Relaxed structures: MnFeCo

In MnFeCo, every Mn atom was replaced by Ni, Pd or Pt. Each began in the structure of MnFeCo, and the atoms and the lattice relaxed within its symmetry.

MnFeCo (I4mm), spin-polarized, relaxed in PBE (VASP) (doubtful):
{"group": "I4mm", "cell": {"a": 2.464, "c": 10.672}, "sites": [["Co", "2a", 0, 0, 0.002], ["Fe", "2a", 0, 0, 0.3332], ["Mn", "2a", 0, 0, 0.6647]]}

PtFeCo (I4mm), spin-polarized, relaxed in PBE (VASP) (doubtful):
{"group": "I4mm", "cell": {"a": 2.774, "c": 10.143}, "sites": [["Co", "2a", 0, 0, 0.9871], ["Fe", "2a", 0, 0, 0.3464], ["Pt", "2a", 0, 0, 0.6664]]}

PdFeCo (I4mm), held on the lattice of MnFeCo, spin-polarized, relaxed in PBE (VASP):
{"group": "I4mm", "cell": {"a": 2.464, "c": 10.669}, "sites": [["Co", "2a", 0, 0, 0.993], ["Fe", "2a", 0, 0, 0.3413], ["Pd", "2a", 0, 0, 0.6657]]}
